Relaxed structures: LiAg2

Films of LiAg2 with (001) faces were cut to different thicknesses. Each has the bulk's composition, and bare surfaces. Indices refer to the conventional cell of the ordered crystal (P2/m). The in-plane lattice was held at the bulk's, and all atoms relaxed.

The (001) surface of LiAg2 (P2/m), 6.7 Å film, relaxed in LDA:
6
Lattice="2.8575 0 0 0 4.6838 0 0 0 17.677" pbc="T T F"
Li 1.429 1.341 6.51
Ag 0 3.685 6.597
Ag 0 0.617 8.838
Ag 1.429 2.959 8.838
Ag 0 2.232 11.08
Li 1.429 4.576 11.167

The (001) surface of LiAg2 (P2/m), 13.5 Å film, relaxed in LDA:
12
Lattice="2.8575 0 0 0 4.6838 0 0 0 24.4034" pbc="T T F"
Li 1.429 0.063 5.983
Ag 0 2.405 6.698
Ag 0 0.063 8.277
Ag 1.429 2.405 9.077
Li 1.429 0.063 10.645
Ag 0 2.404 11.445
Ag 0 0.062 12.959
Li 1.429 2.404 13.758
Ag 1.429 0.062 15.327
Ag 0 2.404 16.127
Ag 0 0.062 17.705
Li 1.429 2.404 18.42

The (001) surface of LiAg2 (P2/m), 20.2 Å film, relaxed in LDA:
18
Lattice="2.8575 0 0 0 4.6838 0 0 0 31.1298" pbc="T T F"
Li 1.429 0.167 6.033
Ag 0 2.512 6.691
Ag 0 0.173 8.333
Ag 1.429 2.516 9.052
Li 1.429 0.205 10.766
Ag 0 2.552 11.392
Ag 0 0.207 13.147
Li 1.429 2.547 13.502
Ag 0 1.85 15.565
Ag 1.429 4.192 15.565
Li 1.429 1.153 17.628
Ag 0 3.492 17.983
Ag 0 1.148 19.737
Li 1.429 3.495 20.364
Ag 1.429 1.184 22.078
Ag 0 3.527 22.797
Ag 0 1.188 24.439
Li 1.429 3.533 25.097
